Ta6Fe16Si7 (Fm-3m)

The starting structure is Materials Project mp-542996.

VASP relaxed the atoms and the lattice in PBE, with PBE PAW potentials (Si, Fe_pv, Ta_pv), a 520 eV cutoff, Gaussian smearing of 0.1 eV and 4×4×4 k-points along the computed cell's own vectors. The spins are collinear and spin–orbit coupling is left out, so no moment has an orbital part. An atom's moment is the part within a sphere round it, so the atoms' moments needn't add up to the cell's.

Computing times, on virtual CPUs of a shared Intel Xeon server
Method | k-points | Work | Runs | Total CPU time
PBE (VASP) | 4×4×4 | 1 cell of 29 atoms, relaxed | 2 | 2.2 h
A total includes any relaxation, mostly from another method's geometry, and further runs for band edges, spin states, other properties or references, whose cells and meshes can differ.

The PBE formation energy is against the pure elements, each relaxed by the same method, and has no fitted corrections. In a test on known compounds, such values lay typically 0.05 eV per atom from measured enthalpies, and over 0.18 in one case of ten. It doesn't show whether the crystal is stable against other compounds.

The crystal is cubic, Fm-3m (No. 225), with a = 11.193 Å. These and the sites are of the conventional cell, and the computed one has 29 atoms.

Element | Site | Position | Spin moment in PBE (μB)
Si | 4b | 0, 0, 1/2 | 0.00
Si | 24d | 0, 1/4, 1/4 | 0.00
Fe | 32f | 0.1732, 0.1732, 0.1732 | 0.00
Fe | 32f | 0.1198, 0.1198, 0.3802 | 0.00
Ta | 24e | 0, 0, 0.2037 | 0.00

Property | Method and value
Net spin moment of the 29-atom cell | PBE gives 0.00 μB
Formation energy | PBE gives −0.469 eV/atom
Volume | PBE gives 12.09 Å³ per atom

In PBE the state given has no atom with a moment of 0.1 μB or more, and no gap or one of under 0.1 eV. Its spins started with sizes of 3 μB on Fe. The crystal was relaxed from a start with parallel spins. No antiparallel start was tried, and one might keep its moments. The relaxation kept the symmetry of the atoms and their starting spins. Any distortions of under 0.02 Å were then averaged out.